Relaxed structures: MoS2

The amount of As in MoS2 was varied, by putting it in place of one S atom in cells of 24 and 6 atoms. In each cell the atoms and the lattice relaxed.

As substituting for S in MoS2 (P63/mmc), 6.25% As, relaxed in PBE+D3(BJ) (VASP):
{"group": "P3m1", "cell": {"a": 6.327, "c": 11.899}, "sites": [["As", "1a", 0, 0, 0.6045], ["Mo", "1a", 0, 0, 0.251], ["Mo", "1b", "1/3", "2/3", 0.7488], ["Mo", "3d", 0.3358, 0.1679, 0.7499], ["Mo", "3d", 0.5, 0.0001, 0.2519], ["S", "1a", 0, 0, 0.8781], ["S", "1b", "1/3", "2/3", 0.1209], ["S", "1b", "1/3", "2/3", 0.3826], ["S", "3d", 0.003, 0.5015, 0.8806], ["S", "3d", 0.3316, 0.1658, 0.3824], ["S", "3d", 0.334, 0.167, 0.1203], ["S", "3d", 0.5003, 0.0005, 0.6196]]}

As substituting for S in MoS2 (P63/mmc), 25% As, relaxed in PBE+D3(BJ) (VASP):
6
Lattice="3.1077 0 0 -1.5539 2.6914 0 0 0 12.5338" pbc="T T T"
S 0 1.794 1.51
Mo 1.554 0.897 3.087
S 0 1.794 4.67
As 1.554 0.897 7.61
Mo 0 1.794 9.588
S 1.554 0.897 11.137
